Relaxed structures: MnFe4Pd2Ni

In MnFe4Pd2Ni, a fraction x of the Mn atoms was replaced by Cu. Every composition used one cell of 16 atoms with 2 of these sites, and the atoms and the lattice relaxed.

MnFe4Pd2Ni (P4/mmm), spin-polarized, relaxed in PBEsol (VASP):
{"group": "P4/mmm", "cell": {"a": 2.625, "c": 14.345}, "sites": [["Fe", "2g", 0, 0, 0.1223], ["Fe", "2g", 0, 0, 0.3849], ["Mn", "1c", 0.5, 0.5, 0], ["Ni", "1d", 0.5, 0.5, 0.5], ["Pd", "2h", 0.5, 0.5, 0.2525]]}

CuFe4Pd2Ni (P4/mmm), spin-polarized, relaxed in PBEsol (VASP):
{"group": "P4/mmm", "cell": {"a": 2.589, "c": 14.485}, "sites": [["Cu", "1c", 0.5, 0.5, 0], ["Fe", "2g", 0, 0, 0.1208], ["Fe", "2g", 0, 0, 0.3842], ["Ni", "1d", 0.5, 0.5, 0.5], ["Pd", "2h", 0.5, 0.5, 0.2519]]}
